C23H11F5Te2S2 (P-1)

C23H11F5Te2S2 was built from C23H11F5O2S2 (P-1) by replacing O by Te.

Method
Structure relaxed by rVV10 in our DFT code. Relaxed separately: the hybrid HSE06+D3(BJ) (our DFT code).

Computing times, on virtual CPUs of a shared AMD EPYC server
Method | k-points | One run
rVV10 (our DFT code) | 3×2×2 | 64 s on 4 CPUs
r2SCAN+D3(BJ) (our DFT code) | 3×2×2 | 97 s on 4 CPUs
DD-r2SCANH (our DFT code) | 2×1×1 | 72 s on 4 CPUs
HSE06+D3(BJ) (our DFT code) | 2×2×2 | 1.7 min on 6 CPUs
HSE06+D3(BJ) (VASP) | 2×2×2 | not given
One run is the wall time to compute the 86-atom cell from scratch, at fixed geometry with those k-points, plus any analysis of its bands, orbitals and charges, which differs between methods. One run of DD-r2SCANH (our DFT code) leaves out the run for its permittivity. Semilocal runs correct the energies, forces and stresses of HSE06+D3(BJ) (our DFT code) and HSE06+D3(BJ) (VASP) for a coarse k-mesh, and a single run's time leaves them out.

An atom moved by 1.8 Å as the cell relaxed, so its bonds may not be those that it was built with. Spin-orbit coupling is left out of the properties listed below, though the crystal holds Te. The formation energy's elemental references include diamond-cubic C and the S8 molecule. HSE06+D3(BJ) (our DFT code): In tests on layered crystals, this functional made a layer's own lattice about 1% too small, and put the layers about 3% too close. The HSE06+D3(BJ) k-mesh is coarse, which can put its gap about 0.05 eV off.

Properties
Band gap (eV): rVV10 gives 1.41, HSE06+D3(BJ) gives 2.27
Formation energy (eV/atom): rVV10 gives −0.182, HSE06+D3(BJ) gives −0.122
Volume per atom (Å³): rVV10 gives 12.24, HSE06+D3(BJ) gives 12.37
Bulk modulus (GPa): rVV10 gives 13, HSE06+D3(BJ) gives 10

In rVV10 the gap is nearly direct; the valence edge is mainly C p and Te p; the conduction edge is mainly C p. BEEF-vdW in the program VASP disagrees on the volume per atom, giving 13.64 Å³. LDA in the program VASP disagrees on the volume per atom, giving 11.28 Å³. Local-orbital rev-vdW-DF2 in the program CP2K has no result, as its relaxation didn't settle in 14 steps. The machine-learned potential SevenNet-0+D3(BJ) has no result, as it relaxes the crystal to another structure.

Stability
At 0 K, rVV10 finds no imaginary vibration at the zone centre.

Structure
The crystal is triclinic (P-1). Its primitive cell in POSCAR format:
C23H11F5Te2S2
1.0
8.4965 -0.0772 0.2041
-0.334 10.6476 0.2285
-1.7413 -4.9626 11.4882
H C Te F S
22 46 4 10 4
Direct
0.1129 0.6961 0.4083
0.8871 0.3039 0.5917
0.3893 0.1597 0.1325
0.6107 0.8403 0.8675
0.0443 0.6233 0.0951
0.9557 0.3767 0.9049
0.1951 0.5285 0.0204
0.8049 0.4715 0.9796
0.3353 0.7366 0.1664
0.6647 0.2634 0.8336
0.2297 0.721 0.2753
0.7703 0.279 0.7247
0.4253 0.939 0.0639
0.5747 0.061 0.9361
0.5655 0.7315 0.9863
0.4345 0.2685 0.0137
0.7476 0.6592 0.1171
0.2524 0.3408 0.8829
0.7812 0.7926 0.329
0.2188 0.2074 0.671
0.6453 0.0004 0.4076
0.3547 0.9996 0.5924
0.1601 0.6653 0.5699
0.8399 0.3347 0.4301
0.161 0.6334 0.4526
0.839 0.3666 0.5474
0.2311 0.5128 0.3996
0.7689 0.4872 0.6004
0.2824 0.4495 0.4754
0.7176 0.5505 0.5246
0.3468 0.3259 0.4116
0.6532 0.6741 0.5884
0.3325 0.3104 0.2953
0.6675 0.6896 0.7047
0.3894 0.1899 0.2247
0.6106 0.8101 0.7753
0.4507 0.1138 0.286
0.5493 0.8862 0.714
0.268 0.4333 0.2817
0.732 0.5667 0.7183
0.1504 0.5704 0.1035
0.8496 0.4296 0.8965
0.2768 0.6644 0.196
0.7232 0.3356 0.804
0.1007 0.7839 0.6512
0.8993 0.2161 0.3488
0.1478 0.8329 0.7713
0.8522 0.1671 0.2287
0.0939 0.9487 0.8484
0.9061 0.0513 0.1516
0.9875 0.0224 0.808
0.0125 0.9776 0.192
0.9407 0.9801 0.69
0.0593 0.0199 0.31
0.9951 0.8638 0.6147
0.0049 0.1362 0.3853
0.5268 0.9878 0.2419
0.4732 0.0122 0.7581
0.5057 0.909 0.1222
0.4943 0.091 0.8778
0.5842 0.7922 0.0782
0.4158 0.2078 0.9218
0.6847 0.7496 0.1519
0.3153 0.2504 0.8481
0.7039 0.8246 0.2707
0.2961 0.1754 0.7293
0.6261 0.9422 0.3151
0.3739 0.0578 0.6849
0.0675 0.3958 0.1441
0.9325 0.6042 0.8559
0.4621 0.5498 0.2394
0.5379 0.4502 0.7606
0.2568 0.77 0.8169
0.7432 0.23 0.1831
0.1495 0.9917 0.9617
0.8505 0.0083 0.0383
0.9334 0.1347 0.8809
0.0666 0.8653 0.1191
0.8443 0.0545 0.6484
0.1557 0.9455 0.3516
0.9424 0.8299 0.5011
0.0576 0.1701 0.4989
0.2467 0.5404 0.6133
0.7533 0.4596 0.3867
0.4369 0.1941 0.4344
0.5631 0.8059 0.5656